Relaxed structures: TiMo

In TiMo, every Mo atom was replaced by Nb, Ru or Os. Each began in the structure of TiMo, and the atoms and the lattice relaxed within its symmetry.

TiMo (Pm-3m), relaxed in PBEsol+SOC (Quantum ESPRESSO):
{"group": "Pm-3m", "cell": {"a": 3.128}, "sites": [["Mo", "1a", 0, 0, 0], ["Ti", "1b", 0.5, 0.5, 0.5]]}

TiNb (Pm-3m), relaxed in PBEsol (our DFT code):
{"group": "Pm-3m", "cell": {"a": 3.224}, "sites": [["Nb", "1a", 0, 0, 0], ["Ti", "1b", 0.5, 0.5, 0.5]]}

TiNb (Pm-3m), relaxed in PBEsol+SOC (Quantum ESPRESSO):
{"group": "Pm-3m", "cell": {"a": 3.226}, "sites": [["Nb", "1a", 0, 0, 0], ["Ti", "1b", 0.5, 0.5, 0.5]]}

TiRu (Pm-3m), relaxed in PBEsol+SOC (Quantum ESPRESSO):
{"group": "Pm-3m", "cell": {"a": 3.048}, "sites": [["Ru", "1a", 0, 0, 0], ["Ti", "1b", 0.5, 0.5, 0.5]]}

TiOs (Pm-3m), relaxed in PBEsol+SOC (Quantum ESPRESSO):
{"group": "Pm-3m", "cell": {"a": 3.064}, "sites": [["Os", "1a", 0, 0, 0], ["Ti", "1b", 0.5, 0.5, 0.5]]}

TiOs (Pm-3m), held on the lattice of TiMo, relaxed in PBEsol (our DFT code):
{"group": "Pm-3m", "cell": {"a": 3.125}, "sites": [["Os", "1a", 0, 0, 0], ["Ti", "1b", 0.5, 0.5, 0.5]]}

TiOs (Pm-3m), held on the lattice of TiMo, relaxed in PBEsol+SOC (Quantum ESPRESSO):
{"group": "Pm-3m", "cell": {"a": 3.128}, "sites": [["Os", "1a", 0, 0, 0], ["Ti", "1b", 0.5, 0.5, 0.5]]}

TiOs (Pm-3m), held on the lattice of TiMo, relaxed in r2SCAN (our DFT code):
{"group": "Pm-3m", "cell": {"a": 3.153}, "sites": [["Os", "1a", 0, 0, 0], ["Ti", "1b", 0.5, 0.5, 0.5]]}
